Relaxed structures from a DFT study of Sn on P's site in AlP (F-43m)

They can include metastable forms and reference structures, such as a clean host or a free molecule. Learned potentials proposed many of the starting structures, and made any amorphous part.

A periodic cell (Al27P26Sn, charge -1), relaxed in r2SCAN:
54
Lattice="-8.2175 0 8.2175 0 8.2175 8.2175 -8.2175 8.2175 0" pbc="T T T"
Al -5.473 2.744 2.742
Al -8.216 5.487 2.742
Al -10.949 8.214 2.74
Al -0.085 2.824 2.829
Al -5.4 8.141 2.813
P -4.104 4.119 4.111
P -6.844 6.828 4.134
P -9.618 9.587 4.142
Al -8.213 2.735 5.491
Al -5.488 5.484 5.476
Al -13.693 8.214 5.481
Al -8.214 8.214 5.474
Al -10.954 10.952 5.477
P -6.842 4.139 6.818
P -4.103 6.85 6.841
P -12.29 9.586 6.811
P -6.847 9.59 6.847
P -9.589 12.339 6.842
P -9.58 6.845 6.851
Al -5.383 2.825 8.127
Al -0.076 8.136 8.138
Al -10.941 2.735 8.218
Al -13.69 5.486 8.216
Al -8.21 5.465 8.22
Al -10.958 8.214 8.216
Al -5.471 8.214 8.213
Al -8.219 10.964 8.212
Al -10.954 13.702 8.227
P -9.613 4.14 9.589
P -12.297 6.826 9.588
P -6.845 6.85 9.587
Sn -15.064 9.607 9.583
P -9.585 9.591 9.584
P -4.105 9.59 9.588
P -6.847 12.333 9.586
P -12.293 12.359 9.586
P -9.613 15.042 9.585
Al -10.955 5.482 10.945
Al -8.219 8.214 10.96
Al -10.965 10.952 10.956
Al -13.696 13.684 10.954
P -9.59 6.85 12.33
P -12.302 9.585 12.348
P -6.845 9.59 12.326
P -9.582 12.321 12.324
P -12.326 15.062 12.323
P -15.063 12.358 12.356
Al -10.955 8.234 13.694
Al -13.693 10.952 13.685
Al -16.421 13.701 13.695
Al -10.953 13.689 13.697
P -9.608 9.585 15.041
P -15.063 15.042 15.036
P -12.325 12.321 15.067

A periodic cell (Al27P26Sn, charge +1), relaxed in r2SCAN:
54
Lattice="-8.2175 0 8.2175 0 8.2175 8.2175 -8.2175 8.2175 0" pbc="T T T"
Al -2.732 5.456 2.746
Al -5.318 8.059 2.913
P -9.509 9.589 4.037
P -4.107 4.08 4.106
P -6.853 6.785 4.148
Al -10.954 5.493 5.479
Al -5.468 5.458 5.48
Al -8.176 8.224 5.476
Al -2.735 8.188 5.477
Al -5.446 10.935 5.496
Al -10.957 10.951 5.478
Al -8.224 13.671 5.471
P -6.924 4.171 6.806
P -4.107 6.825 6.845
P -9.614 6.915 6.825
P -6.832 9.591 6.85
P -9.585 12.295 6.846
P -12.401 9.594 6.923
Al -0.159 8.059 8.044
Al -5.43 3.038 8.157
Al -8.235 5.566 8.197
Al -5.464 8.212 8.208
Al -8.21 10.939 8.223
Al -2.746 10.936 8.191
Al -10.959 13.674 8.205
Al -5.481 13.673 8.224
Al -10.965 8.228 8.258
P -9.613 4.16 9.512
P -12.29 6.791 9.586
P -6.844 6.876 9.588
Sn -15.053 9.392 9.575
P -9.585 9.593 9.6
P -4.106 9.593 9.573
P -6.846 12.312 9.585
P -9.622 15.004 9.587
P -12.291 12.382 9.661
Al -2.727 8.228 10.915
Al -5.482 10.941 10.949
Al -8.209 13.674 10.949
Al -8.272 3.033 11.027
Al -5.449 5.569 10.979
Al -8.225 8.214 10.965
Al -10.944 10.937 10.982
P -9.583 6.824 12.323
P -6.859 9.593 12.323
P -9.594 12.339 12.329
P -12.28 9.577 12.373
P -14.979 12.382 12.361
P -12.293 15.136 12.354
Al -5.515 8.228 13.702
Al -8.241 10.94 13.679
P -9.628 9.58 15.016
P -15.056 14.999 15.022
P -12.314 12.339 15.061

A periodic cell (Al27P26Sn, charge +1, atomic moments summing to 1 μB), relaxed in r2SCAN:
54
Lattice="-8.2175 0 8.2175 0 8.2175 8.2175 -8.2175 8.2175 0" pbc="T T T"
Al -5.484 5.484 0.016
Al -5.478 2.74 2.736
Al -8.196 5.483 2.731
Al -2.735 5.47 2.747
Al -0.167 2.909 2.889
Al -5.294 8.114 2.929
P -4.104 4.101 4.11
P -6.842 6.826 4.14
P -9.603 9.545 4.129
Al -2.734 2.745 5.48
Al -10.955 5.482 5.477
Al -5.468 5.471 5.479
Al -8.191 8.208 5.504
Al -2.734 8.194 5.479
Al -5.467 10.947 5.508
Al -8.219 13.688 5.48
P -6.884 4.136 6.813
P -9.589 6.853 6.845
P -12.304 9.546 6.827
P -9.581 12.32 6.85
P -4.107 6.839 6.853
P -6.842 9.589 6.86
Al -5.334 2.909 8.04
Al -0.184 8.136 8.023
Al -8.212 5.503 8.219
Al -10.931 8.209 8.241
Al -5.473 8.213 8.217
Al -8.209 10.955 8.223
Al -2.771 10.957 8.209
Al -10.951 13.689 8.211
P -9.613 4.133 9.55
P -12.296 6.828 9.592
P -6.846 6.856 9.586
Sn -15.045 9.504 9.604
P -9.574 9.589 9.589
P -4.116 9.592 9.583
P -12.305 12.337 9.615
P -6.844 12.329 9.588
P -9.6 15.056 9.59
Al -5.482 5.495 10.95
Al -2.763 8.213 10.937
Al -8.216 8.213 10.957
Al -10.926 10.947 10.964
P -9.578 6.839 12.325
P -6.849 9.591 12.313
P -15.031 12.339 12.348
P -9.583 12.354 12.313
P -12.325 15.065 12.323
P -12.261 9.619 12.39
Al -5.495 8.212 13.666
Al -8.223 10.958 13.658
P -9.649 9.634 14.998
P -15.059 15.054 15.045
P -12.334 12.354 15.068

A periodic cell (Al27P26Sn, charge +3), relaxed in r2SCAN:
54
Lattice="-8.2175 0 8.2175 0 8.2175 8.2175 -8.2175 8.2175 0" pbc="T T T"
Al -5.485 5.463 0.03
Al -8.184 5.467 2.736
Al -2.734 5.471 2.774
Al -0.264 3.051 3.003
Al -5.2 8.069 3.03
P -4.104 4.093 4.117
P -6.844 6.83 4.144
P -9.568 9.535 4.115
Al -2.729 2.765 5.491
Al -10.951 5.503 5.484
Al -5.446 5.473 5.488
Al -8.17 8.215 5.536
Al -2.735 8.193 5.481
Al -5.457 10.949 5.544
Al -8.234 13.689 5.492
P -6.902 4.138 6.828
P -4.101 6.845 6.866
P -9.587 6.87 6.853
P -12.327 9.533 6.871
P -6.83 9.596 6.873
P -9.569 12.309 6.866
Al -5.218 3.058 7.947
Al -0.278 8.1 7.922
Al -8.207 5.541 8.23
Al -5.47 8.221 8.229
Al -8.194 10.949 8.242
Al -2.793 10.961 8.211
Al -10.934 13.696 8.199
Al -10.903 8.217 8.269
P -9.605 4.133 9.535
P -12.3 6.832 9.591
P -6.84 6.869 9.595
Sn -15.031 9.277 9.59
P -9.564 9.597 9.605
P -4.115 9.601 9.585
P -6.838 12.329 9.599
P -9.576 15.077 9.609
P -12.298 12.342 9.651
Al -2.776 8.229 10.933
Al -5.477 5.537 10.958
Al -8.208 8.22 10.964
Al -10.891 10.95 10.979
Al -5.479 10.952 10.955
P -9.571 6.842 12.332
P -6.851 9.601 12.317
P -9.579 12.374 12.325
P -12.317 15.089 12.333
P -12.245 9.648 12.408
P -15.001 12.34 12.352
Al -8.223 10.962 13.641
Al -5.503 8.227 13.653
P -9.668 9.664 14.983
P -12.327 12.374 15.072
P -15.043 15.065 15.062

A periodic cell (Al27P26Sn, charge +3, atomic moments summing to 1 μB), relaxed in r2SCAN:
54
Lattice="-8.2175 0 8.2175 0 8.2175 8.2175 -8.2175 8.2175 0" pbc="T T T"
Al -2.741 5.481 2.759
Al -0.224 3.055 2.967
Al -5.225 7.979 2.993
P -4.118 4.1 4.097
P -6.892 6.819 4.126
P -9.572 9.543 4.097
Al -2.738 2.78 5.477
Al -10.954 5.486 5.478
Al -5.458 5.484 5.471
Al -0.021 5.479 5.48
Al -8.189 8.224 5.525
Al -2.735 8.214 5.478
Al -5.47 10.935 5.525
P -6.911 4.15 6.807
P -4.106 6.85 6.844
P -9.596 6.865 6.837
P -12.337 9.545 6.861
P -6.837 9.586 6.866
P -9.574 12.314 6.857
Al -5.252 3.059 7.989
Al -0.249 7.98 7.964
Al -8.211 5.545 8.219
Al -2.733 5.481 8.19
Al -10.908 8.226 8.242
Al -5.474 8.211 8.219
Al -8.206 10.941 8.225
Al -2.781 10.938 8.212
Al -5.487 13.641 8.227
P -9.621 4.145 9.519
P -12.307 6.819 9.539
P -6.844 6.868 9.588
Sn -15.058 9.481 9.577
P -9.566 9.587 9.595
P -4.123 9.589 9.579
P -6.846 12.305 9.586
P -9.605 15.031 9.633
P -12.284 12.362 9.656
Al -2.782 8.226 10.932
Al -5.484 10.942 10.948
Al -8.203 13.641 10.947
Al -5.476 5.545 10.957
Al -8.213 8.212 10.957
Al -10.907 10.934 10.963
P -9.585 6.848 12.325
P -6.854 9.589 12.309
P -9.593 12.336 12.333
P -12.312 15.083 12.338
P -12.294 9.622 12.356
P -14.995 12.361 12.364
Al -5.501 8.225 13.649
Al -8.218 10.94 13.652
P -9.614 9.625 15.034
P -15.018 15.031 15.043
P -12.316 12.336 15.057

A periodic cell (Al27P26Sn, charge +2, atomic moments summing to 0.5 μB), relaxed in r2SCAN:
54
Lattice="-8.2175 0 8.2175 0 8.2175 8.2175 -8.2175 8.2175 0" pbc="T T T"
Al -5.48 5.475 0.025
Al -8.191 5.477 2.739
Al -2.733 5.47 2.767
Al -0.185 3.027 2.931
Al -5.261 8.09 2.969
P -4.106 4.088 4.112
P -9.555 9.552 4.095
P -6.835 6.816 4.151
Al -2.73 2.766 5.49
Al -10.949 5.501 5.486
Al -5.452 5.471 5.486
Al -8.168 8.215 5.513
Al -2.731 8.188 5.485
Al -5.449 10.947 5.524
Al -8.226 13.687 5.489
P -6.898 4.152 6.819
P -9.591 6.886 6.848
P -4.103 6.838 6.864
P -12.345 9.555 6.882
P -6.828 9.595 6.864
P -9.568 12.305 6.866
Al -5.302 3.031 8.032
Al -0.209 8.107 7.997
Al -8.214 5.54 8.219
Al -5.467 8.219 8.226
Al -8.193 10.946 8.243
Al -2.769 10.956 8.204
Al -10.941 13.69 8.207
Al -10.927 8.218 8.268
P -9.607 4.144 9.538
P -12.29 6.819 9.6
P -6.84 6.866 9.594
Sn -15.029 9.394 9.592
P -9.573 9.595 9.607
P -4.106 9.6 9.582
P -6.838 12.332 9.598
P -12.295 12.357 9.647
P -9.596 15.048 9.596
Al -2.756 8.222 10.927
Al -5.467 5.538 10.967
Al -8.209 8.22 10.966
Al -10.914 10.949 10.984
Al -5.481 10.948 10.953
P -9.571 6.837 12.329
P -6.852 9.6 12.328
P -9.582 12.365 12.328
P -12.311 15.101 12.34
P -12.253 9.618 12.4
P -15.002 12.354 12.359
Al -5.507 8.221 13.676
Al -8.23 10.958 13.664
P -9.649 9.627 15.001
P -15.055 15.042 15.049
P -12.323 12.364 15.073

A periodic cell (Al27P26Sn, charge +2, atomic moments summing to 1.5 μB), relaxed in r2SCAN:
54
Lattice="-8.2175 0 8.2175 0 8.2175 8.2175 -8.2175 8.2175 0" pbc="T T T"
Al -5.473 2.738 2.744
Al -2.732 5.488 2.763
Al -0.196 2.953 2.949
Al -5.255 8.017 2.963
P -4.109 4.117 4.11
P -6.877 6.837 4.135
P -9.606 9.554 4.145
Al -2.729 2.774 5.485
Al -10.949 5.489 5.487
Al -5.457 5.49 5.483
Al -0.005 5.488 5.488
Al -8.197 8.229 5.528
Al -5.473 10.951 5.521
P -6.877 4.145 6.821
P -12.288 9.555 6.825
P -9.579 6.851 6.854
P -4.1 6.863 6.854
P -6.835 9.595 6.872
P -9.57 12.334 6.864
Al -5.266 2.956 8.018
Al -0.206 8.021 8.012
Al -8.201 5.515 8.232
Al -2.728 5.49 8.209
Al -10.907 8.229 8.235
Al -5.471 8.22 8.229
Al -8.205 10.956 8.23
Al -2.765 10.954 8.227
Al -5.478 13.665 8.234
P -9.612 4.144 9.555
P -12.298 6.834 9.557
P -6.84 6.864 9.595
Sn -15.061 9.603 9.597
P -9.565 9.594 9.599
P -4.114 9.596 9.59
P -6.839 12.319 9.595
P -12.283 12.361 9.635
P -9.599 15.051 9.636
Al -5.478 5.516 10.958
Al -8.206 8.22 10.963
Al -2.773 8.231 10.955
Al -10.913 10.951 10.963
Al -8.198 13.664 10.958
P -9.579 6.863 12.336
P -6.845 9.596 12.32
P -9.584 12.341 12.337
P -12.317 15.068 12.335
P -12.296 9.629 12.357
P -15.019 12.359 12.367
Al -10.948 8.226 13.704
Al -5.481 8.23 13.662
Al -8.207 10.955 13.669
P -9.602 9.632 15.048
P -12.315 12.341 15.069
P -15.02 15.052 15.054

A periodic cell (Al27P26Sn, charge +3), relaxed in r2SCAN:
54
Lattice="-8.2175 0 8.2175 0 8.2175 8.2175 -8.2175 8.2175 0" pbc="T T T"
Al -5.496 5.472 0.03
Al -8.181 5.45 2.74
Al -2.759 5.487 2.761
Al -0.297 3.102 3.015
Al -5.241 8.064 3.026
P -4.097 4.079 4.108
P -9.535 9.516 4.079
P -6.839 6.789 4.171
Al -5.441 5.432 5.508
Al -10.955 5.492 5.481
Al -0.017 5.486 5.495
Al -8.163 8.195 5.538
Al -2.753 8.187 5.469
Al -5.466 10.945 5.536
Al -10.934 10.972 5.478
P -6.904 4.102 6.845
P -9.593 6.861 6.849
P -12.304 9.53 6.838
P -4.102 6.831 6.862
P -6.829 9.587 6.869
P -9.559 12.301 6.856
Al -0.301 8.095 7.904
Al -5.222 3.008 7.958
Al -8.21 5.53 8.224
Al -5.472 8.207 8.223
Al -8.193 10.937 8.241
Al -2.809 10.96 8.202
Al -10.941 13.673 8.192
Al -10.911 8.215 8.26
P -9.632 4.145 9.525
P -12.322 6.851 9.587
P -6.844 6.858 9.589
P -9.57 9.59 9.603
P -4.118 9.59 9.576
P -12.304 12.327 9.644
P -6.837 12.319 9.594
P -9.575 15.061 9.607
Sn -15.228 9.251 9.737
Al -2.782 8.216 10.921
Al -5.478 5.529 10.952
Al -8.21 8.213 10.957
Al -10.902 10.94 10.978
Al -5.48 10.941 10.951
P -9.58 6.842 12.323
P -6.854 9.593 12.313
P -9.585 12.364 12.32
P -12.316 15.079 12.327
P -12.27 9.636 12.394
P -15.008 12.349 12.355
Al -5.499 8.223 13.647
Al -8.23 10.952 13.638
P -9.689 9.661 14.971
P -12.346 12.376 15.069
P -15.048 15.079 15.064

A periodic cell (Al27P26Sn, charge +2, atomic moments summing to 0.5 μB), relaxed in r2SCAN:
54
Lattice="-8.2175 0 8.2175 0 8.2175 8.2175 -8.2175 8.2175 0" pbc="T T T"
Al -8.203 5.461 2.741
Al -2.739 5.449 2.763
Al -0.244 3.003 2.981
Al -5.274 8.077 2.983
P -4.114 4.078 4.113
P -6.849 6.808 4.149
P -9.585 9.524 4.123
Al -2.754 2.75 5.503
Al -10.964 5.48 5.49
Al -5.463 5.465 5.481
Al -8.18 8.191 5.526
Al -2.734 8.174 5.489
Al -5.455 10.922 5.532
Al -8.232 13.666 5.489
P -6.904 4.153 6.809
P -4.106 6.822 6.861
P -9.609 6.863 6.856
P -12.357 9.541 6.888
P -6.841 9.577 6.871
P -9.577 12.29 6.864
Al -5.324 3.023 8.041
Al -0.227 8.093 8.011
Al -8.217 5.525 8.22
Al -5.477 8.194 8.223
Al -8.208 10.93 8.245
Al -2.785 10.927 8.21
Al -10.945 13.677 8.211
Al -5.49 13.669 8.248
Al -10.939 8.205 8.27
P -9.602 4.109 9.535
Sn -14.937 9.367 9.503
P -12.304 6.806 9.602
P -6.853 6.853 9.602
P -9.587 9.582 9.612
P -4.126 9.574 9.589
P -6.85 12.311 9.604
P -12.294 12.352 9.644
P -9.607 15.037 9.602
Al -2.775 8.199 10.934
Al -5.476 5.517 10.963
Al -8.225 8.205 10.971
Al -10.925 10.941 10.986
Al -5.491 10.931 10.962
P -9.58 6.816 12.331
P -6.866 9.581 12.333
P -15.009 12.316 12.349
P -9.591 12.352 12.333
P -12.329 15.08 12.348
P -12.256 9.602 12.404
Al -5.516 8.209 13.682
Al -8.236 10.949 13.668
P -9.652 9.615 15.005
P -12.333 12.341 15.081
P -15.062 15.028 15.058

A periodic cell (Al64P63Sn, charge -1), relaxed in r2SCAN:
128
Lattice="-10.9567 0 10.9567 0 10.9567 10.9567 -10.9567 10.9567 0" pbc="T T T"
Al -5.476 2.74 2.739
Al -8.218 5.483 2.738
Al -10.956 8.227 2.739
Al -13.69 10.958 2.74
Al -0.089 2.828 2.831
Al -8.132 10.872 2.823
P -4.113 4.115 4.111
P -6.847 6.85 4.11
P -9.584 9.548 4.151
P -12.372 12.332 4.154
Al -8.217 2.74 5.481
Al -2.756 2.739 5.495
Al -10.959 5.482 5.483
Al -5.481 5.482 5.476
Al -13.696 8.216 5.479
Al -8.223 8.205 5.494
Al -16.432 10.955 5.482
Al -10.956 10.958 5.472
P -6.845 4.115 6.843
P -9.586 6.849 6.849
P -4.109 6.854 6.847
P -6.847 9.59 6.849
P -15.065 12.329 6.848
P -9.588 12.328 6.847
P -12.327 9.587 6.85
P -12.329 15.071 6.853
Al -10.953 2.738 8.227
Al -5.462 2.739 8.201
Al -13.694 5.478 8.219
Al -8.22 5.494 8.204
Al -2.737 5.483 8.219
Al -16.433 8.216 8.217
Al -10.959 8.214 8.215
Al -5.479 8.225 8.219
Al -19.174 10.958 8.223
Al -13.698 10.955 8.215
Al -8.219 10.959 8.216
Al -10.956 13.696 8.215
P -9.582 4.152 9.546
P -17.759 12.331 9.541
P -12.325 6.85 9.588
P -6.845 6.856 9.584
P -15.063 9.588 9.586
P -9.589 9.587 9.586
P -4.111 9.59 9.587
P -12.327 12.327 9.586
P -6.847 12.33 9.586
P -15.06 15.071 9.583
P -9.587 15.07 9.585
P -12.327 17.806 9.586
Al -8.124 2.828 10.867
Al -0.085 10.869 10.872
Al -13.687 2.738 10.96
Al -16.431 5.482 10.955
Al -10.954 5.471 10.959
Al -5.462 5.496 10.958
Al -19.175 8.226 10.957
Al -13.698 8.214 10.954
Al -8.217 8.217 10.957
Al -16.441 10.958 10.957
Al -10.957 10.957 10.957
Al -5.477 10.959 10.958
Al -13.698 13.696 10.957
Al -8.216 13.7 10.956
Al -10.955 16.439 10.958
Al -13.712 19.161 10.961
P -12.367 4.153 12.331
P -15.064 6.849 12.327
P -9.587 6.85 12.326
P -17.762 9.547 12.329
P -12.327 9.587 12.325
P -6.846 9.587 12.329
Sn -20.545 12.335 12.325
P -15.065 12.328 12.325
P -9.586 12.33 12.327
P -4.108 12.327 12.327
P -17.761 15.112 12.323
P -12.329 15.07 12.327
P -6.846 15.07 12.326
P -15.066 17.806 12.326
P -9.587 17.809 12.327
P -12.37 20.504 12.324
Al -13.71 5.495 13.693
Al -16.419 8.204 13.691
Al -10.956 8.217 13.696
Al -13.697 10.959 13.695
Al -8.216 10.957 13.697
Al -16.443 13.695 13.693
Al -10.958 13.7 13.697
Al -19.176 16.429 13.694
Al -13.7 16.438 13.699
Al -16.432 19.171 13.7
P -12.33 6.856 15.068
P -15.064 9.59 15.066
P -9.585 9.587 15.067
P -17.764 12.325 15.106
P -12.327 12.33 15.067
P -6.846 12.327 15.067
P -20.547 15.112 15.109
P -15.065 15.066 15.065
P -9.587 15.07 15.068
P -17.804 17.806 15.066
P -12.326 17.805 15.066
P -15.067 20.544 15.067
Al -13.694 8.225 16.434
Al -16.42 10.965 16.45
Al -10.955 10.958 16.436
Al -19.177 13.695 16.427
Al -13.698 13.7 16.439
Al -16.435 16.433 16.435
Al -19.171 19.171 16.438
Al -10.954 5.496 16.451
P -12.327 9.59 17.803
P -15.065 12.329 17.805
P -9.586 12.328 17.805
P -17.805 15.066 17.805
P -12.325 15.066 17.805
P -20.544 17.806 17.804
P -15.065 17.803 17.804
P -17.802 20.544 17.803
Al -13.71 10.965 19.16
Al -16.431 13.7 19.172
Al -19.171 16.439 19.171
Al -21.909 19.161 19.159
P -12.366 12.325 20.504
P -15.065 15.066 20.545
P -17.804 17.805 20.544
P -20.546 20.504 20.5

A periodic cell (Al64P63Sn, charge +1, atomic moments summing to 1 μB), relaxed in r2SCAN:
128
Lattice="-10.9567 0 10.9567 0 10.9567 10.9567 -10.9567 10.9567 0" pbc="T T T"
Al -8.225 8.217 0.015
Al -8.216 5.476 2.742
Al -2.764 5.495 2.743
Al -10.942 8.217 2.732
Al -5.453 8.191 2.753
Al -0.182 2.915 2.901
Al -8.03 10.852 2.936
P -4.109 4.103 4.107
P -6.843 6.84 4.114
P -12.352 12.293 4.134
P -9.579 9.552 4.153
Al -2.758 2.744 5.497
Al -5.476 5.471 5.48
Al -13.697 8.222 5.476
Al -8.204 8.189 5.506
Al -2.736 8.203 5.478
Al -10.938 10.947 5.504
Al -5.436 10.941 5.522
Al -8.204 13.687 5.514
Al -10.962 16.447 5.499
P -6.849 4.103 6.847
P -9.594 6.845 6.849
P -4.107 6.837 6.85
P -15.066 12.31 6.847
P -12.325 15.059 6.849
P -12.328 9.587 6.851
P -6.84 9.578 6.856
P -9.583 12.325 6.862
Al -5.461 2.744 8.198
Al -8.214 5.496 8.191
Al -16.439 8.222 8.217
Al -10.955 8.219 8.217
Al -5.478 8.203 8.221
Al -0.012 8.196 8.196
Al -8.209 10.949 8.225
Al -2.78 10.944 8.176
Al -13.69 10.953 8.225
Al -10.955 13.695 8.228
Al -5.483 13.697 8.217
Al -13.696 16.427 8.219
Al -8.218 16.441 8.228
P -9.62 4.143 9.544
P -6.851 6.836 9.589
P -12.335 6.857 9.58
P -15.066 9.588 9.587
P -9.588 9.587 9.587
P -4.113 9.582 9.582
P -17.782 12.294 9.56
P -12.325 12.326 9.59
P -6.848 12.329 9.586
P -15.066 15.058 9.589
P -9.586 15.068 9.589
P -12.328 17.799 9.585
Al -8.063 2.914 10.77
Al -0.194 10.872 10.756
Al -2.758 8.197 10.945
Al -5.487 10.951 10.948
Al -2.781 13.695 10.942
Al -10.96 5.511 10.953
Al -5.46 5.49 10.951
Al -13.698 8.22 10.958
Al -8.215 8.221 10.95
Al -16.413 10.948 10.977
Al -10.955 10.956 10.959
Al -13.687 13.695 10.96
Al -8.219 13.695 10.958
Al -10.957 16.431 10.957
Al -5.49 16.443 10.956
P -12.365 4.139 12.295
P -15.065 6.846 12.32
P -9.59 6.86 12.324
P -17.767 9.555 12.337
P -12.328 9.587 12.325
P -6.851 9.587 12.324
Sn -20.527 12.238 12.341
P -15.053 12.325 12.331
P -9.588 12.328 12.325
P -4.125 12.328 12.32
P -17.783 15.081 12.35
P -12.325 15.068 12.328
P -6.851 15.069 12.324
P -15.067 17.803 12.332
P -9.587 17.801 12.327
P -12.351 20.528 12.323
Al -8.223 5.506 13.691
Al -10.964 8.222 13.699
Al -5.483 8.218 13.691
Al -13.69 10.949 13.704
Al -8.222 10.957 13.692
Al -2.768 10.953 13.678
Al -16.403 13.687 13.709
Al -10.957 13.695 13.694
Al -5.489 13.698 13.694
Al -13.687 16.441 13.695
P -12.325 6.836 15.063
P -15.059 9.578 15.074
P -9.59 9.587 15.062
P -12.328 12.329 15.065
P -6.852 12.326 15.061
P -20.519 15.084 15.092
P -15.058 15.081 15.066
P -9.59 15.07 15.063
P -17.805 17.809 15.065
P -12.324 17.82 15.059
P -15.071 20.543 15.062
P -17.719 12.346 15.153
Al -8.222 8.218 16.43
Al -10.966 10.951 16.426
Al -5.486 10.954 16.426
Al -13.698 13.697 16.43
Al -8.22 13.698 16.424
Al -16.435 16.441 16.436
Al -10.958 16.444 16.423
P -12.332 9.581 17.8
P -15.065 12.339 17.805
P -9.594 12.328 17.787
P -17.803 15.082 17.814
P -12.336 15.083 17.787
P -20.538 17.803 17.803
P -15.07 17.816 17.801
P -17.808 20.542 17.797
Al -8.235 10.952 19.143
Al -10.972 13.696 19.13
Al -13.704 16.443 19.166
P -12.413 12.36 20.456
P -15.081 15.083 20.536
P -17.811 17.82 20.548
P -20.546 20.524 20.514

A periodic cell (Al64P63Sn, charge +3), relaxed in r2SCAN:
128
Lattice="-10.9567 0 10.9567 0 10.9567 10.9567 -10.9567 10.9567 0" pbc="T T T"
Al -10.931 8.206 2.729
Al -2.772 5.5 2.756
Al -5.446 8.181 2.777
Al -0.276 3.035 3
Al -7.957 10.827 3.011
P -4.111 4.095 4.103
P -6.842 6.829 4.118
P -12.324 12.273 4.113
P -9.578 9.555 4.15
Al -2.762 2.764 5.506
Al -5.472 5.466 5.485
Al -0.018 5.499 5.51
Al -13.692 8.227 5.475
Al -8.183 8.181 5.516
Al -2.739 8.194 5.48
Al -10.919 10.945 5.526
Al -5.426 10.926 5.533
Al -8.195 13.682 5.54
P -6.856 4.096 6.846
P -9.605 6.849 6.852
P -4.106 6.83 6.851
P -12.326 9.592 6.851
P -6.84 9.577 6.867
P -15.066 12.297 6.85
P -9.577 12.326 6.874
P -12.316 15.052 6.855
Al -5.454 2.765 8.195
Al -8.203 5.503 8.185
Al -16.44 8.226 8.222
Al -10.957 8.23 8.228
Al -5.476 8.194 8.22
Al -0.034 8.187 8.189
Al -8.206 10.948 8.236
Al -2.798 10.93 8.158
Al -13.679 10.954 8.239
Al -10.948 13.692 8.241
Al -5.489 13.701 8.225
Al -13.698 16.424 8.216
Al -8.217 16.438 8.24
P -9.644 4.132 9.549
P -6.857 6.839 9.596
P -12.336 6.858 9.58
P -15.068 9.592 9.591
P -9.585 9.59 9.591
P -4.121 9.581 9.582
P -17.806 12.272 9.591
P -12.318 12.327 9.597
P -6.849 12.33 9.59
P -15.06 15.052 9.598
P -9.584 15.067 9.595
P -12.327 17.788 9.586
Al -7.964 3.038 10.676
Al -0.276 10.848 10.668
Al -5.447 5.501 10.938
Al -2.762 8.191 10.921
Al -5.493 10.952 10.947
Al -2.807 13.691 10.933
Al -10.957 5.534 10.957
Al -13.689 8.23 10.959
Al -8.216 8.232 10.955
Al -16.392 10.946 10.996
Al -10.95 10.956 10.965
Al -13.675 13.692 10.967
Al -8.22 13.692 10.962
Al -10.954 16.424 10.96
Al -5.5 16.44 10.957
Al -8.23 19.161 10.981
P -12.359 4.127 12.271
P -15.064 6.848 12.311
P -9.59 6.867 12.325
P -17.773 9.558 12.337
P -12.325 9.59 12.33
P -6.851 9.592 12.322
Sn -20.526 12.089 12.325
P -15.043 12.326 12.338
P -9.587 12.327 12.328
P -4.131 12.33 12.317
P -12.32 15.067 12.33
P -6.853 15.067 12.325
P -15.063 17.81 12.344
P -9.585 17.794 12.329
P -12.336 20.536 12.327
P -17.784 15.073 12.376
Al -8.223 5.531 13.691
Al -10.96 8.232 13.698
Al -5.488 8.232 13.695
Al -13.68 10.948 13.709
Al -8.224 10.956 13.69
Al -2.783 10.955 13.665
Al -16.376 13.682 13.719
Al -10.953 13.692 13.695
Al -5.499 13.695 13.691
Al -13.674 16.439 13.698
Al -8.215 16.424 13.7
P -12.318 6.838 15.057
P -15.05 9.577 15.075
P -9.592 9.591 15.063
P -12.326 12.33 15.064
P -6.855 12.327 15.058
P -20.493 15.074 15.09
P -15.053 15.09 15.068
P -9.589 15.068 15.061
P -17.8 17.813 15.069
P -12.318 17.83 15.056
P -15.065 20.55 15.062
P -17.699 12.364 15.173
Al -8.219 8.23 16.424
Al -10.967 10.951 16.419
Al -5.495 10.955 16.417
Al -13.69 13.701 16.424
Al -8.223 13.695 16.415
Al -16.431 16.445 16.44
Al -10.957 16.441 16.414
P -12.332 9.58 17.791
P -9.597 12.33 17.781
P -15.069 12.351 17.801
P -17.801 15.089 17.819
P -12.337 15.093 17.785
P -20.527 17.807 17.804
P -15.069 17.825 17.802
P -17.808 20.548 17.803
Al -8.249 10.952 19.126
Al -10.981 13.692 19.104
Al -13.705 16.448 19.166
P -12.442 12.379 20.427
P -15.085 15.092 20.535
P -20.543 20.528 20.524
P -17.815 17.828 20.553
